Y2InVO7 (Cm)

Y2InVO7 was derived from Y2GaVO7 (Cm; itself made from Y2Si2O7 by substitution) by replacing Ga by In.

How was it computed?
We optimised the atoms and lattice with plane-wave PBEsol in ABINIT, keeping the symmetry. We then ran the hybrid HSE06 (VASP) on the result. For comparison we relaxed it with the machine-learned potential PET-OMat-S+D3(BJ) and PBE (VASP).

Computing times, on virtual CPUs of a shared server
Method | k-points | One run
PBEsol (ABINIT) | 5×5×5 | 10 min on 16 CPUs
PBE (VASP) | 5×5×5 | not given
SCAN (VASP) | 5×5×5 | not given
HSE06 (VASP) | 3×3×3 | not given
PET-OMat-S+D3(BJ) | n/a | under 1 s on 1 CPU
One run is the wall time to compute the 11-atom cell from scratch, at fixed geometry with those k-points, plus any analysis of its bands, orbitals and charges, which differs between methods.

Where are the atoms?
The crystal is monoclinic, Cm (No. 8), with a = 6.927 Å, b = 9.405 Å, c = 5.297 Å, β = 102.4°. Its sites are O 4b (0.267, 0.347, 0.780), 4b (0.241, 0.182, 0.189), 2a (0.976, 0, 0.502), 2a (0.583, 0, 0.302), 2a (0.422, 0, 0.763); V 2a (0.762, 0, 0.596); In 2a (0.255, 0, 0.399); Y 4b (0.493, 0.191, 0.000). Y has 6 O at 2.15 to 2.45 Å; V has 4 O at 1.66 to 1.77 Å; In has 5 O at 2.03 to 2.43 Å.

What does the calculation predict?
Property | Method and value
Band gap (eV) | PBEsol gives 3.19, HSE06 gives 4.69, PBE gives 2.98
Formation energy (eV/atom) | PBEsol gives −2.791, PBE gives −2.762
Volume per atom (Å³) | PBEsol gives 15.32, PET-OMat-S+D3(BJ) gives 15.66, PBE gives 15.93
Bulk modulus (GPa) | PET-OMat-S+D3(BJ) gives 99

In PBEsol the valence edge is mainly O p; the conduction edge is mainly V d.

What is known of its stability?
At 0 K, PET-OMat-S+D3(BJ) finds no imaginary vibration in a supercell of 22 atoms.